Relaxed structures: Ti4Al

In Ti4Al, one Al atom in 6 was replaced by Sn or Tl. All runs used one cell of 30 atoms, in which the atoms and the lattice relaxed.

Ti4Al (C2/c), relaxed in r2SCAN:
{"group": "C2/c", "cell": {"a": 7.156, "b": 13.262, "c": 4.464, "beta": 128.59}, "sites": [["Al", "4e", 0, 0.3599, 0.75], ["Ti", "4d", 0.25, 0.25, 0.5], ["Ti", "4e", 0, 0.147, 0.75], ["Ti", "8f", 0.2499, 0.0511, 0.4997]]}

Ti4Al (C2/c), relaxed in PBEsol:
{"group": "C2/c", "cell": {"a": 7.088, "b": 13.193, "c": 4.399, "beta": 128.36}, "sites": [["Al", "4e", 0, 0.1406, 0.75], ["Ti", "4d", 0.25, 0.25, 0.5], ["Ti", "4e", 0, 0.353, 0.75], ["Ti", "8f", 0.2494, 0.4489, 0.4993]]}

Sn substituting for Al in Ti4Al (C2/c), 1 in 6, relaxed in r2SCAN:
30
Lattice="-4.4829 -5.598 0 2.2414 2.799 6.6709 -8.9607 5.5941 0" pbc="T T T"
Ti -4.587 -2.805 0.002
Ti -8.857 0.003 0.002
Ti -6.722 -1.401 1.361
Ti -2.263 -1.362 1.366
Sn -11.203 1.396 1.42
Ti -6.699 4.158 1.366
Al -6.705 1.393 1.486
Al -2.256 1.403 1.486
Ti -4.475 -0.004 2.644
Ti -4.486 2.8 2.644
Ti -4.517 -2.78 2.689
Ti -8.927 -0.022 2.689
Ti -0.037 -0.018 2.655
Ti -8.925 2.814 2.655
Ti -6.69 -0.013 3.995
Ti -2.243 -0.001 4.049
Ti -11.176 2.812 4.045
Ti -6.719 2.797 4.049
Ti -2.271 2.808 3.995
Ti -6.746 5.578 4.045
Al -8.949 1.408 5.191
Al -4.481 1.398 5.2
Al -0.012 1.388 5.191
Ti -8.961 4.195 5.242
Ti -4.487 -1.407 5.318
Ti -4.475 4.203 5.318
Ti -6.748 0.019 6.661
Ti -2.214 2.777 6.661
Ti 2.1 2.764 6.655
Ti -6.579 5.63 6.655

Sn substituting for Al in Ti4Al (C2/c), 1 in 6, relaxed in PBEsol:
30
Lattice="-4.4254 -5.5602 0 2.2127 2.7801 6.6307 -8.844 5.5548 0" pbc="T T T"
Ti -4.547 -2.796 0.006
Ti -8.724 0.011 0.006
Ti -6.635 -1.392 1.352
Ti -2.238 -1.356 1.356
Sn -11.057 1.385 1.4
Ti -6.607 4.131 1.356
Al -6.615 1.385 1.475
Al -2.23 1.391 1.475
Ti -4.413 -0.009 2.63
Ti -0.035 -0.023 2.631
Ti -8.81 2.798 2.631
Ti -4.433 2.785 2.63
Ti -4.453 -2.763 2.674
Ti -8.818 -0.022 2.674
Ti -6.602 -0.013 3.97
Ti -2.214 -0.008 4.03
Ti -11.029 2.793 4.02
Ti -6.631 2.783 4.03
Ti -2.243 2.788 3.97
Ti -6.66 5.538 4.02
Al -8.83 1.404 5.166
Al -4.423 1.388 5.173
Al -0.015 1.372 5.166
Ti -8.845 4.165 5.206
Ti -4.437 -1.402 5.286
Ti -4.409 4.177 5.286
Ti -6.647 0.023 6.621
Ti 2.061 2.741 6.615
Ti -2.198 2.753 6.621
Ti -6.481 5.594 6.615

Tl substituting for Al in Ti4Al (C2/c), 1 in 6, relaxed in r2SCAN:
30
Lattice="-4.4762 -5.6053 0 2.2381 2.8027 6.6897 -8.9475 5.6015 0" pbc="T T T"
Ti -6.712 -1.403 1.355
Ti -2.264 -1.339 1.379
Tl -11.186 1.398 1.404
Ti -6.685 4.138 1.379
Al -6.696 1.387 1.492
Al -2.252 1.413 1.492
Ti -4.465 -0.006 2.648
Ti -4.484 2.805 2.648
Ti -4.517 -2.783 2.718
Ti -8.907 -0.023 2.718
Ti -0.042 -0.017 2.661
Ti -8.907 2.817 2.661
Ti -6.673 -0.015 3.993
Ti -2.275 2.815 3.993
Ti -2.231 0.001 4.066
Ti -11.151 2.812 4.085
Ti -6.718 2.799 4.066
Ti -6.745 5.589 4.085
Al -8.932 1.414 5.208
Al -4.474 1.4 5.211
Al -0.016 1.385 5.208
Ti -8.948 4.2 5.244
Ti -4.483 -1.409 5.332
Ti -4.465 4.208 5.332
Ti -6.765 0.029 6.677
Ti -2.363 0.01 6.677
Ti -6.585 2.789 6.677
Ti -2.184 2.771 6.677
Ti 2.057 2.754 6.665
Ti -6.529 5.651 6.665

Tl substituting for Al in Ti4Al (C2/c), 1 in 6, relaxed in PBEsol:
30
Lattice="-4.4184 -5.5672 0 2.2092 2.7836 6.6475 -8.8327 5.5641 0" pbc="T T T"
Ti -6.626 -1.393 1.348
Ti -2.239 -1.331 1.367
Tl -11.042 1.389 1.384
Ti -6.595 4.112 1.367
Al -6.608 1.379 1.48
Al -2.226 1.402 1.48
Ti -4.403 -0.011 2.634
Ti -0.037 -0.022 2.636
Ti -8.796 2.803 2.636
Ti -4.43 2.792 2.634
Ti -4.449 -2.766 2.699
Ti -8.803 -0.02 2.699
Ti -6.589 -0.014 3.97
Ti -2.204 -0.005 4.043
Ti -6.629 2.786 4.043
Ti -2.244 2.795 3.97
Ti -11.008 2.796 4.06
Ti -6.658 5.549 4.06
Al -8.813 1.411 5.182
Al -4.417 1.39 5.182
Al -0.02 1.37 5.182
Ti -8.833 4.173 5.204
Ti -4.431 -1.403 5.299
Ti -4.402 4.184 5.299
Ti -6.665 0.03 6.635
Ti -2.344 0.004 6.64
Ti 2.024 2.733 6.624
Ti -6.489 2.777 6.64
Ti -2.168 2.751 6.635
Ti -6.439 5.615 6.624
